Relaxed structures: SnSiO4

One point defect at a time was put into SnSiO4: O vacancy (3-fold site); Si-on-Sn antisite. The perfect cell has 24 atoms. Its lattice was held, and the atoms relaxed.

A neutral Si-on-Sn antisite in SnSiO4 (Cmmm), 24-atom cell, relaxed in PBE (VASP):
{"group": "Imm2", "cell": {"a": 6.328, "b": 11.916, "c": 6.506}, "sites": [["O", "2a", 0, 0, 0.1768], ["O", "2a", 0, 0, 0.8227], ["O", "2b", 0, 0.5, 0.1935], ["O", "2b", 0, 0.5, 0.8305], ["O", "4d", 0, 0.24, 0.1746], ["O", "4d", 0, 0.2456, 0.8252], ["O", "8e", 0.198, 0.3914, 0.4951], ["O", "8e", 0.2198, 0.1274, 0.5048], ["Si", "2b", 0, 0.5, 0.4634], ["Si", "4d", 0, 0.1198, 0.0005], ["Si", "4d", 0, 0.3767, 0.9937], ["Sn", "2a", 0, 0, 0.4992], ["Sn", "4d", 0, 0.2559, 0.5004]]}
